Relaxed structures: Hf2PdSb3

In Hf2PdSb3, every Hf atom was replaced by Ti or Zr. Each began in the structure of Hf2PdSb3, and the atoms and the lattice relaxed within its symmetry.

Hf2PdSb3 (P-4m2), relaxed in vdW-DF3-opt2 (Quantum ESPRESSO):
{"group": "P-4m2", "cell": {"a": 3.936, "c": 8.474}, "sites": [["Hf", "2g", 0, 0.5, 0.261], ["Pd", "1a", 0, 0, 0], ["Sb", "1b", 0.5, 0.5, 0], ["Sb", "2g", 0, 0.5, 0.6227]]}

Hf2PdSb3 (P-4m2), relaxed in HISS (our DFT code):
{"group": "P-4m2", "cell": {"a": 3.91, "c": 8.591}, "sites": [["Hf", "2g", 0, 0.5, 0.2648], ["Pd", "1a", 0, 0, 0], ["Sb", "1b", 0.5, 0.5, 0], ["Sb", "2g", 0, 0.5, 0.6195]]}

Ti2PdSb3 (P-4m2), relaxed in vdW-DF3-opt2 (Quantum ESPRESSO):
{"group": "P-4m2", "cell": {"a": 3.85, "c": 8.166}, "sites": [["Pd", "1a", 0, 0, 0], ["Sb", "1b", 0.5, 0.5, 0], ["Sb", "2g", 0, 0.5, 0.6253], ["Ti", "2g", 0, 0.5, 0.2619]]}

Ti2PdSb3 (P-4m2), relaxed in LDA (VASP):
{"group": "P-4m2", "cell": {"a": 3.79, "c": 8.063}, "sites": [["Pd", "1a", 0, 0, 0], ["Sb", "1b", 0.5, 0.5, 0], ["Sb", "2g", 0, 0.5, 0.6244], ["Ti", "2g", 0, 0.5, 0.2614]]}

Ti2PdSb3 (P-4m2), relaxed in r2SCAN+SOC (our DFT code):
{"group": "P-4m2", "cell": {"a": 3.847, "c": 8.238}, "sites": [["Pd", "1a", 0, 0, 0], ["Sb", "1b", 0.5, 0.5, 0], ["Sb", "2g", 0, 0.5, 0.6241], ["Ti", "2g", 0, 0.5, 0.263]]}

Zr2PdSb3 (P-4m2), relaxed in vdW-DF3-opt2 (Quantum ESPRESSO):
{"group": "P-4m2", "cell": {"a": 3.951, "c": 8.566}, "sites": [["Pd", "1a", 0, 0, 0], ["Sb", "1b", 0.5, 0.5, 0], ["Sb", "2g", 0, 0.5, 0.622], ["Zr", "2g", 0, 0.5, 0.2611]]}

Zr2PdSb3 (P-4m2), relaxed in LDA (VASP):
{"group": "P-4m2", "cell": {"a": 3.891, "c": 8.49}, "sites": [["Pd", "1a", 0, 0, 0], ["Sb", "1b", 0.5, 0.5, 0], ["Sb", "2g", 0, 0.5, 0.6197], ["Zr", "2g", 0, 0.5, 0.2601]]}

Zr2PdSb3 (P-4m2), relaxed in r2SCAN+SOC (our DFT code):
{"group": "P-4m2", "cell": {"a": 3.956, "c": 8.642}, "sites": [["Pd", "1a", 0, 0, 0], ["Sb", "1b", 0.5, 0.5, 0], ["Sb", "2g", 0, 0.5, 0.6213], ["Zr", "2g", 0, 0.5, 0.2621]]}

Zr2PdSb3 (P-4m2), relaxed in HISS (our DFT code):
{"group": "P-4m2", "cell": {"a": 3.916, "c": 8.665}, "sites": [["Pd", "1a", 0, 0, 0], ["Sb", "1b", 0.5, 0.5, 0], ["Sb", "2g", 0, 0.5, 0.6185], ["Zr", "2g", 0, 0.5, 0.2647]]}

Ti2PdSb3 (P-4m2), held on the lattice of Hf2PdSb3, relaxed in r2SCAN (our DFT code):
{"group": "P-4m2", "cell": {"a": 3.939, "c": 8.557}, "sites": [["Pd", "1a", 0, 0, 0], ["Sb", "1b", 0.5, 0.5, 0], ["Sb", "2g", 0, 0.5, 0.6252], ["Ti", "2g", 0, 0.5, 0.2628]]}

Ti2PdSb3 (P-4m2), held on the lattice of Hf2PdSb3, relaxed in PBEsol (our DFT code):
{"group": "P-4m2", "cell": {"a": 3.903, "c": 8.466}, "sites": [["Pd", "1a", 0, 0, 0], ["Sb", "1b", 0.5, 0.5, 0], ["Sb", "2g", 0, 0.5, 0.6243], ["Ti", "2g", 0, 0.5, 0.2604]]}

Ti2PdSb3 (P-4m2), held on the lattice of Hf2PdSb3, relaxed in vdW-DF3-opt2 (Quantum ESPRESSO):
{"group": "P-4m2", "cell": {"a": 3.936, "c": 8.475}, "sites": [["Pd", "1a", 0, 0, 0], ["Sb", "1b", 0.5, 0.5, 0], ["Sb", "2g", 0, 0.5, 0.6261], ["Ti", "2g", 0, 0.5, 0.2608]]}

Ti2PdSb3 (P-4m2), held on the lattice of Hf2PdSb3, relaxed in LDA (VASP):
{"group": "P-4m2", "cell": {"a": 3.878, "c": 8.395}, "sites": [["Pd", "1a", 0, 0, 0], ["Sb", "1b", 0.5, 0.5, 0], ["Sb", "2g", 0, 0.5, 0.6249], ["Ti", "2g", 0, 0.5, 0.26]]}

Ti2PdSb3 (P-4m2), held on the lattice of Hf2PdSb3, relaxed in r2SCAN+SOC (our DFT code):
{"group": "P-4m2", "cell": {"a": 3.94, "c": 8.544}, "sites": [["Pd", "1a", 0, 0, 0], ["Sb", "1b", 0.5, 0.5, 0], ["Sb", "2g", 0, 0.5, 0.6252], ["Ti", "2g", 0, 0.5, 0.2628]]}

Ti2PdSb3 (P-4m2), held on the lattice of Hf2PdSb3, relaxed in HSE06 (our DFT code):
{"group": "P-4m2", "cell": {"a": 3.919, "c": 8.596}, "sites": [["Pd", "1a", 0, 0, 0], ["Sb", "1b", 0.5, 0.5, 0], ["Sb", "2g", 0, 0.5, 0.6231], ["Ti", "2g", 0, 0.5, 0.2667]]}
